Tetragonal HfGaSn2 from first principles

This crystal was built from ZrGaAl2 (I4/mmm) by replacing Al by Sn, then replacing Zr by Hf.

Method
We optimised the atoms and lattice with plane-wave r2SCAN in VASP, keeping the symmetry. For comparison we relaxed it with PBEsol (VASP) and the machine-learned potential PET-OMAD-S.

Computing times, on virtual CPUs of a shared Intel Xeon server
Method | k-points | One run
r2SCAN (VASP) | 10×10×10 | not given
r2SCAN (GPAW) | 10×10×10 | 5.5 min on 2 CPUs
PBEsol (VASP) | 10×10×10 | not given
OFR2 (VASP) | 10×10×10 | not given
rSCAN (VASP) | 10×10×10 | not given
PET-OMAD-S | n/a | under 1 s on 1 CPU
One run is the wall time to compute the 4-atom cell from scratch, at fixed geometry with those k-points, plus any analysis of its bands, orbitals and charges, which differs between methods.

The density of states is a broadened average over interpolated bands, and can be 20% or more from the value at the Fermi level itself.

Structure
data_HfGaSn2
_symmetry_space_group_name_H-M 'I4/mmm'
_symmetry_Int_Tables_number 139
_cell_length_a 4.297
_cell_length_b 4.297
_cell_length_c 9.243
_cell_angle_alpha 90
_cell_angle_beta 90
_cell_angle_gamma 90
loop_
_atom_site_label
_atom_site_fract_x
_atom_site_fract_y
_atom_site_fract_z
Sn1 0 0.5 0.25
Ga1 0 0 0.5
Hf1 0 0 0

Properties
Method | Formation energy (eV/atom) | Volume per atom (Å³) | Bulk modulus (GPa) | Density of states within 0.4 eV of E_F (states/eV per atom)
r2SCAN | −0.044 | 21.34 | n/a | 0.56
PBEsol | −0.172 | 20.93 | n/a | 0.58
PET-OMAD-S | −0.200 | 20.74 | 94 | n/a

It has no band gap in r2SCAN.

Stability
At 0 K, PET-OMAD-S finds no imaginary vibration in a supercell of 32 atoms.